Relaxed structures: ScAgC2

In ScAgC2, every Ag atom was replaced by Li, Pd, Au or Hg. Each began in the structure of ScAgC2, and the atoms and the lattice relaxed within its symmetry.

ScAgC2 (P4/nmm), unstable to distortion according to a learned potential, relaxed in PW91 (VASP):
{"group": "P4/nmm", "origin": 2, "cell": {"a": 3.619, "c": 7.943}, "sites": [["Ag", "2a", 0.25, 0.75, 0], ["C", "2c", 0.25, 0.25, 0.6285], ["C", "2c", 0.25, 0.25, 0.7966], ["Sc", "2c", 0.25, 0.25, 0.3591]]}

ScHgC2 (P4/nmm), unstable to distortion according to a learned potential, relaxed in PW91 (VASP):
{"group": "P4/nmm", "origin": 2, "cell": {"a": 3.693, "c": 9.848}, "sites": [["C", "2c", 0.25, 0.25, 0.5824], ["C", "2c", 0.25, 0.25, 0.7145], ["Hg", "2a", 0.25, 0.75, 0], ["Sc", "2c", 0.25, 0.25, 0.3637]]}

ScPdC2 (P4/nmm), held on the lattice of ScAgC2, relaxed in PBE (Quantum ESPRESSO):
{"group": "P4/nmm", "origin": 2, "cell": {"a": 3.62, "c": 7.936}, "sites": [["C", "2c", 0.25, 0.25, 0.6432], ["C", "2c", 0.25, 0.25, 0.8146], ["Pd", "2a", 0.25, 0.75, 0], ["Sc", "2c", 0.25, 0.25, 0.3581]]}
